Relaxed structures: Pb3CdTe4

In Pb3CdTe4, every Cd atom was replaced by Zn or Hg. Each began in the structure of Pb3CdTe4, and the atoms and the lattice relaxed within its symmetry.

Pb3ZnTe4 (R-3m), unstable to distortion according to a learned potential, relaxed in r2SCAN:
{"group": "R-3m", "cell": {"a": 4.461, "c": 44.286}, "sites": [["Pb", "3b", 0, 0, 0.5], ["Pb", "6c", 0, 0, 0.2546], ["Te", "6c", 0, 0, 0.1227], ["Te", "6c", 0, 0, 0.3671], ["Zn", "3a", 0, 0, 0]]}

Pb3HgTe4 (R-3m), unstable to distortion according to a learned potential, relaxed in r2SCAN:
{"group": "R-3m", "cell": {"a": 4.556, "c": 44.242}, "sites": [["Hg", "3a", 0, 0, 0], ["Pb", "3b", 0, 0, 0.5], ["Pb", "6c", 0, 0, 0.253], ["Te", "6c", 0, 0, 0.1237], ["Te", "6c", 0, 0, 0.371]]}

Pb3HgTe4 (R-3m), unstable to distortion according to a learned potential, relaxed in PBEsol:
{"group": "R-3m", "cell": {"a": 4.493, "c": 43.531}, "sites": [["Hg", "3a", 0, 0, 0], ["Pb", "3b", 0, 0, 0.5], ["Pb", "6c", 0, 0, 0.2531], ["Te", "6c", 0, 0, 0.1236], ["Te", "6c", 0, 0, 0.3706]]}

Pb3ZnTe4 (R-3m), held on the lattice of Pb3CdTe4, relaxed in r2SCAN:
{"group": "R-3m", "cell": {"a": 4.539, "c": 44.455}, "sites": [["Pb", "3b", 0, 0, 0.5], ["Pb", "6c", 0, 0, 0.2545], ["Te", "6c", 0, 0, 0.1227], ["Te", "6c", 0, 0, 0.3673], ["Zn", "3a", 0, 0, 0]]}

Pb3ZnTe4 (R-3m), held on the lattice of Pb3CdTe4, relaxed in PBEsol:
{"group": "R-3m", "cell": {"a": 4.481, "c": 43.718}, "sites": [["Pb", "3b", 0, 0, 0.5], ["Pb", "6c", 0, 0, 0.2548], ["Te", "6c", 0, 0, 0.1226], ["Te", "6c", 0, 0, 0.3669], ["Zn", "3a", 0, 0, 0]]}
